Relaxed structures: Cd3Se3O10

In Cd3Se3O10, every Se atom was replaced by S or Te. Each began in the structure of Cd3Se3O10, and the atoms and the lattice relaxed within its symmetry.

Cd3S3O10 (P21), held on the lattice of Cd3Se3O10, relaxed in PBEsol (VASP):
{"group": "P2_1", "cell": {"a": 8.392, "b": 5.375, "c": 10.739, "beta": 108.67}, "sites": [["Cd", "2a", 0.0165, 0.2058, 0.3787], ["Cd", "2a", 0.0346, 0.2625, 0.8819], ["Cd", "2a", 0.397, 0.2702, 0.2154], ["O", "2a", 0.1007, 0.5937, 0.4681], ["O", "2a", 0.1078, 0.8645, 0.833], ["O", "2a", 0.1497, 0.8881, 0.3082], ["O", "2a", 0.1587, 0.5884, 0.0237], ["O", "2a", 0.2207, 0.3873, 0.7614], ["O", "2a", 0.236, 0.0305, 0.0468], ["O", "2a", 0.2415, 0.4504, 0.324], ["O", "2a", 0.2581, 0.1176, 0.5873], ["O", "2a", 0.4484, 0.0858, 0.8115], ["O", "2a", 0.4543, 0.4529, 0.6779], ["S", "2a", 0.24, 0.6804, 0.4105], ["S", "2a", 0.2456, 0.7945, 0.9631], ["S", "2a", 0.3429, 0.2593, 0.7074]]}
